Tetragonal AuSn5Sb4 from first principles

The starting structure is a calculated one from the Alexandria database (agm006089904).

Method
The geometry is from r2SCAN (our DFT code, 500 eV cutoff) under symmetry constraints. Values from PBEsol (our DFT code) and the machine-learned potential PET-OMAD-S follow a separate relaxation.

Computing times, on virtual CPUs of a shared AMD EPYC server
Method | k-points | One run
r2SCAN (our DFT code) | 7×7×7 | 1.9 min on 1 CPU
r2SCAN (VASP) | 7×7×7 | not given
PBEsol (our DFT code) | 7×7×7 | 71 s on 1 CPU
r2SCAN+SOC (our DFT code) | 7×7×7 | 68 s on 4 CPUs
HSE06 (our DFT code) | 7×7×7 | 58 s on 16 CPUs
HISS (our DFT code) | 7×7×7 | 77 s on 16 CPUs
PET-OMAD-S | n/a | under 1 s on 1 CPU
One run is the wall time to compute the 10-atom cell from scratch, at fixed geometry with those k-points, plus any analysis of its bands, orbitals and charges, which differs between methods.

The density of states is a broadened average over interpolated bands, and can be 20% or more from the value at the Fermi level itself.

Properties
Property | r2SCAN | PBEsol | PET-OMAD-S
Formation energy (eV/atom) | 0.030 | −0.035 | −0.024
Volume per atom (Å³) | 27.71 | 27.01 | 26.93
Bulk modulus (GPa) | n/a | 62 | n/a
Density of states at E_F (states/eV per atom) | 0.50 | 0.54 | n/a
Highest phonon at Γ (cm⁻¹) | n/a | 135 | 130

It has no band gap in r2SCAN, and the states at the Fermi level are mainly Sb p and Sn p. It has none in HSE06 or HISS either.

Stability
At 0 K, PBEsol finds no imaginary vibration at the zone centre, though PET-OMAD-S finds almost no stiffness against one strain. In r2SCAN it is unstable against its elements.

Structure
The crystal is tetragonal (I4/mmm). Its primitive cell in JSON:
{"lattice_angstrom": [[-4.286, 0.0, 0.0], [0.0, 4.286, 0.0], [2.143, 2.143, -15.0826]], "species": ["Sn", "Sn", "Sn", "Sn", "Sn", "Sb", "Sb", "Sb", "Sb", "Au"], "fractional": [[0.5, 0.5, 0.0], [0.9074, 0.0926, 0.8147], [0.0926, 0.9074, 0.1853], [0.7016, 0.2984, 0.4032], [0.2984, 0.7016, 0.5968], [0.8024, 0.1976, 0.6048], [0.1976, 0.8024, 0.3952], [0.6012, 0.3988, 0.2024], [0.3988, 0.6012, 0.7976], [0.0, 0.0, 0.0]]}